Relaxed structures: BaSrAl7Ge

One point defect at a time was put into BaSrAl7Ge: Al vacancy (site 4 of 5); O interstitial. The perfect cell has 30 atoms. Its lattice was held, and the atoms relaxed.

BaSrAl7Ge (P4mm), relaxed in PBE (VASP):
{"group": "P4mm", "cell": {"a": 4.57, "c": 11.003}, "sites": [["Al", "1a", 0, 0, 0.3779], ["Al", "1a", 0, 0, 0.6259], ["Al", "1b", 0.5, 0.5, 0.116], ["Al", "2c", 0, 0.5, 0.2449], ["Al", "2c", 0, 0.5, 0.7544], ["Ba", "1b", 0.5, 0.5, 0.4979], ["Ge", "1b", 0.5, 0.5, 0.883], ["Sr", "1a", 0, 0, 0.0006]]}

A neutral Al vacancy (site 4 of 5) in BaSrAl7Ge (P4mm), 30-atom cell, relaxed in PBE (VASP):
{"group": "Cmm2", "cell": {"a": 6.463, "b": 19.389, "c": 11.003}, "sites": [["Al", "2a", 0, 0, 0.6173], ["Al", "2b", 0, 0.5, 0.8818], ["Al", "4c", 0.25, 0.25, 0.2456], ["Al", "4c", 0.25, 0.25, 0.7541], ["Al", "4e", 0, 0.168, 0.8869], ["Al", "4e", 0, 0.3332, 0.6185], ["Al", "4e", 0, 0.3388, 0.368], ["Al", "8f", 0.2286, 0.0732, 0.2517], ["Al", "8f", 0.2474, 0.0846, 0.7548], ["Ba", "2b", 0, 0.5, 0.5058], ["Ba", "4e", 0, 0.1663, 0.4983], ["Ge", "2b", 0, 0.5, 0.1154], ["Ge", "4e", 0, 0.1656, 0.1206], ["Sr", "2a", 0, 0, 0.9897], ["Sr", "4e", 0, 0.336, 0.0031]]}

A neutral O interstitial in BaSrAl7Ge (P4mm), 30-atom cell, relaxed in PBE (VASP):
31
Lattice="4.5699 4.5699 0 -4.5699 9.1399 0 0 0 11.0032" pbc="T T T"
Sr 4.487 4.553 0.043
Sr -0.033 9.302 0.048
Sr -0.072 4.643 0.085
Ge 2.268 2.343 1.317
Ge 2.289 6.928 1.343
Ge -2.167 6.954 1.386
Al 0.017 2.346 2.734
Al 2.278 4.621 2.739
Al 0.055 11.498 2.743
Al -2.279 4.656 2.761
Al 0.047 6.94 2.782
Al -2.27 9.229 2.768
Al 0.005 0.064 4.155
Al 0.004 4.63 4.152
Al 0.029 9.237 4.178
Ba 2.295 2.36 5.508
Ba 2.303 6.906 5.514
Ba -2.243 6.952 5.577
Al 0.096 4.63 6.853
Al -4.471 9.222 6.894
Al 0.152 9.226 6.883
Al -0.346 11.503 8.236
Al -0.244 2.359 8.315
Al -0.106 6.923 8.303
Al -2.148 9.245 8.321
Al -2.136 4.613 8.35
Al 2.325 4.631 8.356
Al 1.941 2.341 9.738
Al -2.321 6.94 9.816
Al 2.094 6.919 9.793
O 0.435 11.505 9.856
